Relaxed structures: WSe2

One point defect at a time was put into WSe2: W-on-Se antisite; W vacancy; Li interstitial. The perfect cell has 24 atoms. Its lattice was held, and the atoms relaxed.

A neutral W-on-Se antisite in WSe2 (P63/mmc), 24-atom cell, spin-polarized, relaxed in rev-vdW-DF2 (VASP):
{"group": "P3m1", "cell": {"a": 6.605, "c": 13.101}, "sites": [["Se", "1a", 0, 0, 0.6195], ["Se", "1c", "2/3", "1/3", 0.1162], ["Se", "1c", "2/3", "1/3", 0.3745], ["Se", "3d", 0.165, 0.33, 0.1164], ["Se", "3d", 0.1674, 0.3347, 0.3746], ["Se", "3d", 0.5001, 0.0001, 0.6249], ["Se", "3d", 0.502, 0.004, 0.8831], ["W", "1a", 0, 0, 0.2469], ["W", "1a", 0, 0, 0.894], ["W", "1c", "2/3", "1/3", 0.7526], ["W", "3d", 0.1591, 0.3182, 0.7549], ["W", "3d", 0.5004, 0.0008, 0.2449]]}

A neutral Li interstitial in WSe2 (P63/mmc), 24-atom cell, relaxed in rev-vdW-DF2 (VASP):
{"group": "P-3m1", "cell": {"a": 6.605, "c": 13.101}, "sites": [["Li", "1a", 0, 0, 0], ["Se", "2d", "1/3", "2/3", 0.1254], ["Se", "2d", "1/3", "2/3", 0.386], ["Se", "6i", 0.1665, 0.333, 0.6148], ["Se", "6i", 0.168, 0.336, 0.8722], ["W", "2d", "1/3", "2/3", 0.7432], ["W", "6i", 0.168, 0.336, 0.2562]]}
